Relaxed structures: Pb2CdO2Cl2

In Pb2CdO2Cl2, a fraction x of the Cl atoms was replaced by I. Every composition used one cell of 7 atoms with 2 of these sites, and the atoms and the lattice relaxed.

Pb2CdO2Cl2 (C2/m), relaxed in LDA (VASP):
{"group": "C2/m", "cell": {"a": 12.072, "b": 3.778, "c": 7.479, "beta": 123.65}, "sites": [["Cd", "2a", 0, 0, 0], ["Cl", "4i", 0.0667, 0.5, 0.3032], ["O", "4i", 0.1961, 0, 0.0729], ["Pb", "4i", 0.1796, 0, 0.7509]]}

Pb2CdO2Cl2 (C2/m), relaxed in optPBE-vdW (VASP):
{"group": "C2/m", "cell": {"a": 12.49, "b": 3.91, "c": 7.677, "beta": 121.81}, "sites": [["Cd", "2a", 0, 0, 0], ["Cl", "4i", 0.0617, 0.5, 0.3017], ["O", "4i", 0.1925, 0, 0.0688], ["Pb", "4i", 0.1896, 0, 0.7601]]}

Pb2CdO2ICl (Cm), relaxed in rVV10 (our DFT code):
{"group": "Cm", "cell": {"a": 12.536, "b": 4.0, "c": 8.126, "beta": 122.64}, "sites": [["Cd", "2a", 0.4937, 0.5, 0.9766], ["Cl", "2a", 0.4359, 0, 0.7017], ["I", "2a", 0.074, 0.5, 0.3291], ["O", "2a", 0.1905, 0, 0.0616], ["O", "2a", 0.3069, 0.5, 0.931], ["Pb", "2a", 0.1891, 0, 0.7729], ["Pb", "2a", 0.3099, 0.5, 0.2272]]}

Pb2CdO2ICl (Cm), relaxed in LDA (VASP):
{"group": "Cm", "cell": {"a": 12.217, "b": 3.869, "c": 7.992, "beta": 124.22}, "sites": [["Cd", "2a", 0.493, 0.5, 0.9781], ["Cl", "2a", 0.4356, 0, 0.7069], ["I", "2a", 0.0796, 0.5, 0.3258], ["O", "2a", 0.1933, 0, 0.0637], ["O", "2a", 0.3025, 0.5, 0.928], ["Pb", "2a", 0.1798, 0, 0.7678], ["Pb", "2a", 0.3162, 0.5, 0.2297]]}

Pb2CdO2ICl (Cm), relaxed in optPBE-vdW (VASP):
{"group": "Cm", "cell": {"a": 12.615, "b": 4.012, "c": 8.203, "beta": 121.55}, "sites": [["Cd", "2a", 0.495, 0.5, 0.9796], ["Cl", "2a", 0.4394, 0, 0.711], ["I", "2a", 0.069, 0.5, 0.3238], ["O", "2a", 0.1899, 0, 0.0581], ["O", "2a", 0.3074, 0.5, 0.9317], ["Pb", "2a", 0.1935, 0, 0.7774], ["Pb", "2a", 0.3057, 0.5, 0.2184]]}

Pb2CdO2I2 (C2/m), relaxed in optPBE-vdW (VASP):
{"group": "C2/m", "cell": {"a": 12.747, "b": 4.099, "c": 8.522, "beta": 121.69}, "sites": [["Cd", "2a", 0, 0, 0], ["I", "4i", 0.0692, 0.5, 0.3195], ["O", "4i", 0.1908, 0, 0.0606], ["Pb", "4i", 0.1958, 0, 0.7901]]}

Pb2CdO2I2 (C2/m), relaxed in LDA (CP2K):
{"group": "C2/m", "cell": {"a": 12.359, "b": 3.956, "c": 8.2, "beta": 122.48}, "sites": [["Cd", "2a", 0, 0, 0], ["I", "4i", 0.0719, 0.5, 0.3227], ["O", "4i", 0.1936, 0, 0.062], ["Pb", "4i", 0.1924, 0, 0.7859]]}
